NiAu2InBi (P3m1)

NiAu2InBi was built from PdAu2InBi (P3m1; itself made from Au3In2 by substitution) by replacing Pd by Ni.

r2SCAN: meta-GGA DFT (our DFT code), gave the structure
HSE06: hybrid DFT (our DFT code), relaxed for itself
PBEsol: plane-wave DFT (our DFT code), relaxed for itself
MACE-MPA-0: machine-learned potential, relaxed for itself

Computing times, on virtual CPUs of a shared AMD EPYC server
Method | k-points | One run
r2SCAN (our DFT code) | 8×8×2 | 1.7 min on 1 CPU
PBEsol (our DFT code) | 8×8×2 | 45 s on 1 CPU
OFR2 (VASP) | 8×8×2 | not given
r2SCAN+rVV10 (our DFT code) | 8×8×2 | 49 s on 1 CPU
HSE06 (our DFT code) | 8×8×2 | 3 min on 6 CPUs
HISS (our DFT code) | 8×8×2 | 3 min on 6 CPUs
MACE-MPA-0 | n/a | under 1 s on 1 CPU
One run is the wall time to compute the 10-atom cell from scratch, at fixed geometry with those k-points, plus any analysis of its bands, orbitals and charges, which differs between methods.

A machine-learned potential finds that this structure, once disturbed, distorts and gains at least 8 meV per atom. The properties listed below are for a state with no moment on Ni. HSE06 tends to make a metal's bands too wide and its moments too large, so a GGA is often nearer to measurement. The density of states is a broadened average over interpolated bands, and can be 20% or more from the value at the Fermi level itself.

Trigonal, P3m1 (No. 156), with a = 4.456 Å, c = 13.177 Å
Ni 1b (1/3, 2/3, 0.1253), 1a (0, 0, 0.4202)
In 1b (1/3, 2/3, 0.5383), 1a (0, 0, 0.8136)
Au 1b (1/3, 2/3, 0.3233), 1a (0, 0, 0.2223), 1a (0, 0, 0.6137), 1c (2/3, 1/3, 0.4135)
Bi 1c (2/3, 1/3, 0.1069), 1b (1/3, 2/3, 0.9228)

Property | r2SCAN | HSE06 | PBEsol | MACE-MPA-0
Formation energy (eV/atom) | 0.055 | 0.066 | 0.072 | 0.034
Volume per atom (Å³) | 22.66 | 22.73 | 22.20 | 23.31
Bulk modulus (GPa) | n/a | n/a | n/a | 59
Density of states at E_F (states/eV per atom) | 0.50 | 0.38 | 0.55 | n/a

It has no band gap in r2SCAN. It has none in HSE06 or HISS either.

At 0 K, MACE-MPA-0 finds a vibration that is very soft or unstable. In r2SCAN it is unstable against its elements.